Relaxed structures: TiTe

One point defect at a time was put into TiTe: Te vacancy; Ti-on-Te antisite; C interstitial. The perfect cell has 32 atoms. Its lattice was held, and the atoms relaxed.

A neutral Te vacancy in TiTe (P4/nmm), 32-atom cell, relaxed in r2SCAN+D3(BJ):
{"group": "I4mm", "cell": {"a": 10.067, "c": 14.045}, "sites": [["Te", "2a", 0, 0, 0.272], ["Te", "4b", 0, 0.5, 0.2675], ["Te", "8c", 0.2423, 0.2423, 0.7696], ["Te", "8d", 0, 0.2487, 0.9817], ["Te", "8d", 0, 0.2506, 0.4795], ["Ti", "2a", 0, 0, 0.0706], ["Ti", "2a", 0, 0, 0.5711], ["Ti", "4b", 0, 0.5, 0.0671], ["Ti", "8c", 0.2491, 0.2491, 0.5683], ["Ti", "8d", 0, 0.2453, 0.6795], ["Ti", "8d", 0, 0.25, 0.1836]]}

A neutral Te vacancy in TiTe (P4/nmm), 32-atom cell, relaxed in rVV10:
{"group": "I4mm", "cell": {"a": 10.167, "c": 14.55}, "sites": [["Te", "2a", 0, 0, 0.7292], ["Te", "4b", 0, 0.5, 0.2339], ["Te", "8c", 0.2411, 0.2411, 0.2313], ["Te", "8d", 0, 0.249, 0.0166], ["Te", "8d", 0, 0.251, 0.5198], ["Ti", "2a", 0, 0, 0.4281], ["Ti", "2a", 0, 0, 0.9268], ["Ti", "4b", 0, 0.5, 0.4295], ["Ti", "8c", 0.249, 0.249, 0.4288], ["Ti", "8d", 0, 0.2439, 0.3238], ["Ti", "8d", 0, 0.25, 0.819]]}

A neutral Ti-on-Te antisite in TiTe (P4/nmm), 32-atom cell, relaxed in r2SCAN+D3(BJ):
{"group": "I4mm", "cell": {"a": 10.067, "c": 14.045}, "sites": [["Te", "2a", 0, 0, 0.2708], ["Te", "4b", 0, 0.5, 0.2677], ["Te", "8c", 0.239, 0.239, 0.7705], ["Te", "8d", 0, 0.248, 0.9801], ["Te", "8d", 0, 0.2511, 0.4793], ["Ti", "2a", 0, 0, 0.0695], ["Ti", "2a", 0, 0, 0.5755], ["Ti", "2a", 0, 0, 0.7757], ["Ti", "4b", 0, 0.5, 0.0668], ["Ti", "8c", 0.2486, 0.2486, 0.0684], ["Ti", "8d", 0, 0.2489, 0.6785], ["Ti", "8d", 0, 0.2505, 0.183]]}

A neutral Ti-on-Te antisite in TiTe (P4/nmm), 32-atom cell, relaxed in rVV10:
{"group": "I4mm", "cell": {"a": 10.167, "c": 14.55}, "sites": [["Te", "2a", 0, 0, 0.7297], ["Te", "4b", 0, 0.5, 0.2339], ["Te", "8c", 0.2373, 0.2373, 0.23], ["Te", "8d", 0, 0.2484, 0.018], ["Te", "8d", 0, 0.2517, 0.5197], ["Ti", "2a", 0, 0, 0.2314], ["Ti", "2a", 0, 0, 0.4234], ["Ti", "2a", 0, 0, 0.9273], ["Ti", "4b", 0, 0.5, 0.4301], ["Ti", "8c", 0.2484, 0.2484, 0.9284], ["Ti", "8d", 0, 0.2486, 0.3246], ["Ti", "8d", 0, 0.2503, 0.8193]]}

A neutral C interstitial in TiTe (P4/nmm), 32-atom cell, relaxed in r2SCAN+D3(BJ):
{"group": "I4mm", "cell": {"a": 10.067, "c": 14.045}, "sites": [["C", "2a", 0, 0, 0.6734], ["Te", "2a", 0, 0, 0.2745], ["Te", "2a", 0, 0, 0.8238], ["Te", "4b", 0, 0.5, 0.2683], ["Te", "8c", 0.2479, 0.2479, 0.7693], ["Te", "8d", 0, 0.2517, 0.9877], ["Te", "8d", 0, 0.2575, 0.4784], ["Ti", "2a", 0, 0, 0.0728], ["Ti", "2a", 0, 0, 0.5374], ["Ti", "4b", 0, 0.5, 0.0733], ["Ti", "8c", 0.2496, 0.2496, 0.5686], ["Ti", "8d", 0, 0.2228, 0.6809], ["Ti", "8d", 0, 0.2514, 0.1868]]}

A neutral C interstitial in TiTe (P4/nmm), 32-atom cell, relaxed in rVV10:
{"group": "I4mm", "cell": {"a": 10.167, "c": 14.55}, "sites": [["C", "2a", 0, 0, 0.3286], ["Te", "2a", 0, 0, 0.1816], ["Te", "2a", 0, 0, 0.7308], ["Te", "4b", 0, 0.5, 0.2373], ["Te", "8c", 0.2482, 0.2482, 0.2364], ["Te", "8d", 0, 0.2512, 0.016], ["Te", "8d", 0, 0.2574, 0.525], ["Ti", "2a", 0, 0, 0.4623], ["Ti", "2a", 0, 0, 0.9284], ["Ti", "4b", 0, 0.5, 0.4284], ["Ti", "8c", 0.2496, 0.2496, 0.433], ["Ti", "8d", 0, 0.2231, 0.3264], ["Ti", "8d", 0, 0.251, 0.8207]]}
